Relaxed structures: ScPtCuGa

In ScPtCuGa, every Ga atom was replaced by Al or Sn. Each began in the structure of ScPtCuGa, and the atoms and the lattice relaxed within its symmetry.

ScPtCuGa (F-43m), unstable to distortion according to a learned potential, relaxed in r2SCAN+D3(BJ)-ATM:
{"group": "F-43m", "cell": {"a": 6.244}, "sites": [["Cu", "4d", 0.25, 0.25, 0.75], ["Ga", "4b", 0, 0, 0.5], ["Pt", "4c", 0.25, 0.25, 0.25], ["Sc", "4a", 0, 0, 0]]}

ScPtCuAl (F-43m), relaxed in PBEsol:
{"group": "F-43m", "cell": {"a": 6.234}, "sites": [["Al", "4b", 0, 0, 0.5], ["Cu", "4d", 0.25, 0.25, 0.75], ["Pt", "4c", 0.25, 0.25, 0.25], ["Sc", "4a", 0, 0, 0]]}

ScPtCuAl (F-43m), relaxed in r2SCAN+D3(BJ)-ATM:
{"group": "F-43m", "cell": {"a": 6.244}, "sites": [["Al", "4b", 0, 0, 0.5], ["Cu", "4d", 0.25, 0.25, 0.75], ["Pt", "4c", 0.25, 0.25, 0.25], ["Sc", "4a", 0, 0, 0]]}

ScPtCuSn (F-43m), relaxed in PBEsol:
{"group": "F-43m", "cell": {"a": 6.437}, "sites": [["Cu", "4d", 0.25, 0.25, 0.75], ["Pt", "4c", 0.25, 0.25, 0.25], ["Sc", "4a", 0, 0, 0], ["Sn", "4b", 0, 0, 0.5]]}

ScPtCuSn (F-43m), relaxed in r2SCAN+D3(BJ)-ATM:
{"group": "F-43m", "cell": {"a": 6.453}, "sites": [["Cu", "4d", 0.25, 0.25, 0.75], ["Pt", "4c", 0.25, 0.25, 0.25], ["Sc", "4a", 0, 0, 0], ["Sn", "4b", 0, 0, 0.5]]}

ScPtCuSn (F-43m), held on the lattice of ScPtCuGa, relaxed in r2SCAN:
{"group": "F-43m", "cell": {"a": 6.266}, "sites": [["Cu", "4d", 0.25, 0.25, 0.75], ["Pt", "4c", 0.25, 0.25, 0.25], ["Sc", "4a", 0, 0, 0], ["Sn", "4b", 0, 0, 0.5]]}

ScPtCuSn (F-43m), held on the lattice of ScPtCuGa, relaxed in PBEsol:
{"group": "F-43m", "cell": {"a": 6.23}, "sites": [["Cu", "4d", 0.25, 0.25, 0.75], ["Pt", "4c", 0.25, 0.25, 0.25], ["Sc", "4a", 0, 0, 0], ["Sn", "4b", 0, 0, 0.5]]}

ScPtCuSn (F-43m), held on the lattice of ScPtCuGa, relaxed in r2SCAN+D3(BJ)-ATM:
{"group": "F-43m", "cell": {"a": 6.244}, "sites": [["Cu", "4d", 0.25, 0.25, 0.75], ["Pt", "4c", 0.25, 0.25, 0.25], ["Sc", "4a", 0, 0, 0], ["Sn", "4b", 0, 0, 0.5]]}
